Relaxed structures: Sr2FeO3

In Sr2FeO3, every Sr atom was replaced by Ca or Ba. Each began in the structure of Sr2FeO3, and the atoms and the lattice relaxed within its symmetry.

Sr2FeO3 (Immm), spin-polarized, relaxed in PBEsol (our DFT code):
{"group": "Immm", "cell": {"a": 3.572, "b": 3.805, "c": 12.422}, "sites": [["Fe", "2a", 0, 0, 0], ["O", "2d", 0, 0.5, 0], ["O", "4i", 0, 0, 0.1532], ["Sr", "4i", 0, 0, 0.3549]]}

Sr2FeO3 (Immm), spin-polarized, relaxed in r2SCAN-L (VASP):
{"group": "Immm", "cell": {"a": 3.612, "b": 3.888, "c": 12.555}, "sites": [["Fe", "2a", 0, 0, 0], ["O", "2d", 0, 0.5, 0], ["O", "4i", 0, 0, 0.1541], ["Sr", "4i", 0, 0, 0.3547]]}

Sr2FeO3 (Immm), spin-polarized, relaxed in HISS (our DFT code) (doubtful):
{"group": "Immm", "cell": {"a": 3.515, "b": 3.924, "c": 12.932}, "sites": [["Fe", "2a", 0, 0, 0], ["O", "2d", 0, 0.5, 0], ["O", "4i", 0, 0, 0.1569], ["Sr", "4i", 0, 0, 0.3497]]}

Sr2FeO3 (Immm), spin-polarized, relaxed in HSE06 (our DFT code) (doubtful):
{"group": "Immm", "cell": {"a": 3.543, "b": 3.931, "c": 12.924}, "sites": [["Fe", "2a", 0, 0, 0], ["O", "2d", 0, 0.5, 0], ["O", "4i", 0, 0, 0.1569], ["Sr", "4i", 0, 0, 0.3503]]}

Sr2FeO3 (Immm), spin-polarized, relaxed in LDA (SIESTA):
{"group": "Immm", "cell": {"a": 3.489, "b": 3.761, "c": 12.384}, "sites": [["Fe", "2a", 0, 0, 0], ["O", "2d", 0, 0.5, 0], ["O", "4i", 0, 0, 0.1536], ["Sr", "4i", 0, 0, 0.3537]]}

Ca2FeO3 (Immm), spin-polarized, relaxed in PBEsol (our DFT code):
{"group": "Immm", "cell": {"a": 3.262, "b": 3.697, "c": 11.999}, "sites": [["Ca", "4i", 0, 0, 0.3518], ["Fe", "2a", 0, 0, 0], ["O", "2d", 0, 0.5, 0], ["O", "4i", 0, 0, 0.1594]]}

Ca2FeO3 (Immm), spin-polarized, relaxed in r2SCAN (our DFT code) (doubtful):
{"group": "Immm", "cell": {"a": 3.265, "b": 3.794, "c": 12.392}, "sites": [["Ca", "4i", 0, 0, 0.3485], ["Fe", "2a", 0, 0, 0], ["O", "2d", 0, 0.5, 0], ["O", "4i", 0, 0, 0.1626]]}

Ca2FeO3 (Immm), spin-polarized, relaxed in r2SCAN-L (VASP):
{"group": "Immm", "cell": {"a": 3.311, "b": 3.734, "c": 12.08}, "sites": [["Ca", "4i", 0, 0, 0.3518], ["Fe", "2a", 0, 0, 0], ["O", "2d", 0, 0.5, 0], ["O", "4i", 0, 0, 0.16]]}

Ca2FeO3 (Immm), spin-polarized, relaxed in HSE06 (our DFT code) (doubtful):
{"group": "Immm", "cell": {"a": 3.299, "b": 3.805, "c": 12.459}, "sites": [["Ca", "4i", 0, 0, 0.347], ["Fe", "2a", 0, 0, 0], ["O", "2d", 0, 0.5, 0], ["O", "4i", 0, 0, 0.163]]}

Ca2FeO3 (Immm), spin-polarized, relaxed in LDA (SIESTA):
{"group": "Immm", "cell": {"a": 3.201, "b": 3.634, "c": 11.908}, "sites": [["Ca", "4i", 0, 0, 0.3513], ["Fe", "2a", 0, 0, 0], ["O", "2d", 0, 0.5, 0], ["O", "4i", 0, 0, 0.1595]]}

Ba2FeO3 (Immm), spin-polarized, relaxed in r2SCAN-L (VASP):
{"group": "Immm", "cell": {"a": 3.899, "b": 4.022, "c": 13.051}, "sites": [["Ba", "4i", 0, 0, 0.3563], ["Fe", "2a", 0, 0, 0], ["O", "2d", 0, 0.5, 0], ["O", "4i", 0, 0, 0.1464]]}

Ba2FeO3 (Immm), spin-polarized, relaxed in LDA (SIESTA):
{"group": "Immm", "cell": {"a": 3.852, "b": 3.877, "c": 12.788}, "sites": [["Ba", "4i", 0, 0, 0.3565], ["Fe", "2a", 0, 0, 0], ["O", "2d", 0, 0.5, 0], ["O", "4i", 0, 0, 0.1456]]}

Ca2FeO3 (Immm), held on the lattice of Sr2FeO3, spin-polarized, relaxed in PBEsol (our DFT code):
{"group": "Immm", "cell": {"a": 3.572, "b": 3.805, "c": 12.423}, "sites": [["Ca", "4i", 0, 0, 0.3536], ["Fe", "2a", 0, 0, 0], ["O", "2d", 0, 0.5, 0], ["O", "4i", 0, 0, 0.1566]]}

Ca2FeO3 (Immm), held on the lattice of Sr2FeO3, spin-polarized, relaxed in r2SCAN (our DFT code) (doubtful):
{"group": "Immm", "cell": {"a": 3.549, "b": 3.923, "c": 12.892}, "sites": [["Ca", "4i", 0, 0, 0.3471], ["Fe", "2a", 0, 0, 0], ["O", "2d", 0, 0.5, 0], ["O", "4i", 0, 0, 0.1616]]}

Ca2FeO3 (Immm), held on the lattice of Sr2FeO3, spin-polarized, relaxed in r2SCAN-L (VASP):
{"group": "Immm", "cell": {"a": 3.611, "b": 3.887, "c": 12.559}, "sites": [["Ca", "4i", 0, 0, 0.3524], ["Fe", "2a", 0, 0, 0], ["O", "2d", 0, 0.5, 0], ["O", "4i", 0, 0, 0.1583]]}

Ca2FeO3 (Immm), held on the lattice of Sr2FeO3, spin-polarized, relaxed in HSE06 (our DFT code) (doubtful):
{"group": "Immm", "cell": {"a": 3.543, "b": 3.93, "c": 12.922}, "sites": [["Ca", "4i", 0, 0, 0.3459], ["Fe", "2a", 0, 0, 0], ["O", "2d", 0, 0.5, 0], ["O", "4i", 0, 0, 0.1619]]}

Ca2FeO3 (Immm), held on the lattice of Sr2FeO3, spin-polarized, relaxed in LDA (SIESTA):
{"group": "Immm", "cell": {"a": 3.49, "b": 3.761, "c": 12.384}, "sites": [["Ca", "4i", 0, 0, 0.3521], ["Fe", "2a", 0, 0, 0], ["O", "2d", 0, 0.5, 0], ["O", "4i", 0, 0, 0.1572]]}
